Relaxed structures: GaAsP2Se6

In GaAsP2Se6, every Se atom was replaced by S or Te. Each began in the structure of GaAsP2Se6, and the atoms and the lattice relaxed within its symmetry.

GaAsP2Se6 (R3), relaxed in LDA (GPAW):
{"group": "R3", "cell": {"a": 6.503, "c": 19.124}, "sites": [["As", "3a", 0, 0, 0.1758], ["Ga", "3a", 0, 0, 0.8232], ["P", "3a", 0, 0, 0.4405], ["P", "3a", 0, 0, 0.5561], ["Se", "9b", 0.0004, 0.6774, 0.5911], ["Se", "9b", 0.0252, 0.397, 0.7437]]}

GaAsP2Se6 (R3), relaxed in r2SCAN+rVV10 (our DFT code):
{"group": "R3", "cell": {"a": 6.616, "c": 20.126}, "sites": [["As", "3a", 0, 0, 0.8307], ["Ga", "3a", 0, 0, 0.1705], ["P", "3a", 0, 0, 0.4448], ["P", "3a", 0, 0, 0.5556], ["Se", "9b", 0.0044, 0.6429, 0.079], ["Se", "9b", 0.0513, 0.3429, 0.5872]]}

GaAsP2Se6 (R3), relaxed in vdW-DF-cx (SIESTA):
{"group": "R3", "cell": {"a": 6.648, "c": 19.559}, "sites": [["As", "3a", 0, 0, 0.8258], ["Ga", "3a", 0, 0, 0.1751], ["P", "3a", 0, 0, 0.4439], ["P", "3a", 0, 0, 0.5592], ["Se", "9b", 0.007, 0.6543, 0.0741], ["Se", "9b", 0.0582, 0.3522, 0.5912]]}

GaAsP2S6 (R3), unstable to distortion according to a learned potential, relaxed in LDA (GPAW):
{"group": "R3", "cell": {"a": 6.217, "c": 18.816}, "sites": [["As", "3a", 0, 0, 0.1704], ["Ga", "3a", 0, 0, 0.8273], ["P", "3a", 0, 0, 0.4418], ["P", "3a", 0, 0, 0.5588], ["S", "9b", 0.0075, 0.3912, 0.7448], ["S", "9b", 0.0301, 0.6877, 0.2558]]}

GaAsP2S6 (R3), unstable to distortion according to a learned potential, relaxed in r2SCAN+rVV10 (our DFT code):
{"group": "R3", "cell": {"a": 6.32, "c": 19.602}, "sites": [["As", "3a", 0, 0, 0.1678], ["Ga", "3a", 0, 0, 0.8305], ["P", "3a", 0, 0, 0.4439], ["P", "3a", 0, 0, 0.5571], ["S", "9b", 0.042, 0.6992, 0.2531], ["S", "9b", 0.0543, 0.3339, 0.0805]]}

GaAsP2S6 (R3), unstable to distortion according to a learned potential, relaxed in vdW-DF-cx (SIESTA):
{"group": "R3", "cell": {"a": 6.326, "c": 19.047}, "sites": [["As", "3a", 0, 0, 0.1718], ["Ga", "3a", 0, 0, 0.8252], ["P", "3a", 0, 0, 0.4414], ["P", "3a", 0, 0, 0.5588], ["S", "9b", 0.0068, 0.3936, 0.7435], ["S", "9b", 0.0316, 0.6872, 0.2575]]}

GaAsP2Te6 (R3), unstable to distortion according to a learned potential, relaxed in LDA (GPAW):
{"group": "R3", "cell": {"a": 6.949, "c": 19.765}, "sites": [["As", "3a", 0, 0, 0.8157], ["Ga", "3a", 0, 0, 0.1759], ["P", "3a", 0, 0, 0.4528], ["P", "3a", 0, 0, 0.5645], ["Te", "9b", 0.0056, 0.6565, 0.74], ["Te", "9b", 0.064, 0.3837, 0.5904]]}

GaAsP2Te6 (R3), unstable to distortion according to a learned potential, relaxed in r2SCAN+rVV10 (our DFT code):
{"group": "R3", "cell": {"a": 7.077, "c": 20.934}, "sites": [["As", "3a", 0, 0, 0.1777], ["Ga", "3a", 0, 0, 0.8255], ["P", "3a", 0, 0, 0.4426], ["P", "3a", 0, 0, 0.549], ["Te", "9b", 0.0029, 0.6609, 0.2555], ["Te", "9b", 0.024, 0.2958, 0.0795]]}

GaAsP2Te6 (R3), unstable to distortion according to a learned potential, relaxed in vdW-DF-cx (SIESTA):
{"group": "R3", "cell": {"a": 7.089, "c": 20.034}, "sites": [["As", "3a", 0, 0, 0.8167], ["Ga", "3a", 0, 0, 0.1739], ["P", "3a", 0, 0, 0.4526], ["P", "3a", 0, 0, 0.5647], ["Te", "9b", 0.004, 0.6699, 0.07], ["Te", "9b", 0.0552, 0.377, 0.594]]}

GaAsP2S6 (R3), held on the lattice of GaAsP2Se6, relaxed in rVV10 (our DFT code):
{"group": "R3", "cell": {"a": 6.741, "c": 19.947}, "sites": [["As", "3a", 0, 0, 0.1671], ["Ga", "3a", 0, 0, 0.8319], ["P", "3a", 0, 0, 0.4438], ["P", "3a", 0, 0, 0.5567], ["S", "9b", 0.0607, 0.7098, 0.2518], ["S", "9b", 0.0682, 0.3451, 0.0817]]}

GaAsP2S6 (R3), held on the lattice of GaAsP2Se6, relaxed in LDA (GPAW):
{"group": "R3", "cell": {"a": 6.502, "c": 19.129}, "sites": [["As", "3a", 0, 0, 0.1679], ["Ga", "3a", 0, 0, 0.8311], ["P", "3a", 0, 0, 0.4429], ["P", "3a", 0, 0, 0.5574], ["S", "9b", 0.0498, 0.7046, 0.2522], ["S", "9b", 0.0592, 0.3377, 0.0813]]}

GaAsP2S6 (R3), held on the lattice of GaAsP2Se6, relaxed in r2SCAN+rVV10 (our DFT code):
{"group": "R3", "cell": {"a": 6.616, "c": 20.128}, "sites": [["As", "3a", 0, 0, 0.8335], ["Ga", "3a", 0, 0, 0.1671], ["P", "3a", 0, 0, 0.4448], ["P", "3a", 0, 0, 0.5546], ["S", "9b", 0.0101, 0.4, 0.2493], ["S", "9b", 0.015, 0.622, 0.0841]]}

GaAsP2S6 (R3), held on the lattice of GaAsP2Se6, relaxed in vdW-DF-cx (SIESTA):
{"group": "R3", "cell": {"a": 6.648, "c": 19.558}, "sites": [["As", "3a", 0, 0, 0.1688], ["Ga", "3a", 0, 0, 0.8295], ["P", "3a", 0, 0, 0.4432], ["P", "3a", 0, 0, 0.557], ["S", "9b", 0.0528, 0.705, 0.253], ["S", "9b", 0.0639, 0.3389, 0.0808]]}
